Relaxed structures: LiGaTe2

In LiGaTe2, every Ga atom was replaced by Al or In. Each began in the structure of LiGaTe2, and the atoms and the lattice relaxed within its symmetry.

LiGaTe2 (I-42d), relaxed in rSCAN (VASP):
{"group": "I-42d", "cell": {"a": 6.361, "c": 11.896}, "sites": [["Ga", "4a", 0, 0, 0], ["Li", "4b", 0, 0, 0.5], ["Te", "8d", 0.2333, 0.75, 0.125]]}

LiAlTe2 (I-42d), relaxed in rSCAN (VASP):
{"group": "I-42d", "cell": {"a": 6.388, "c": 11.826}, "sites": [["Al", "4a", 0, 0, 0], ["Li", "4b", 0, 0, 0.5], ["Te", "8d", 0.2309, 0.75, 0.125]]}

LiInTe2 (I-42d), relaxed in rSCAN (VASP):
{"group": "I-42d", "cell": {"a": 6.494, "c": 12.671}, "sites": [["In", "4a", 0, 0, 0], ["Li", "4b", 0, 0, 0.5], ["Te", "8d", 0.2445, 0.75, 0.625]]}

LiAlTe2 (I-42d), held on the lattice of LiGaTe2, relaxed in rSCAN (VASP):
{"group": "I-42d", "cell": {"a": 6.363, "c": 11.889}, "sites": [["Al", "4a", 0, 0, 0], ["Li", "4b", 0, 0, 0.5], ["Te", "8d", 0.2315, 0.75, 0.125]]}
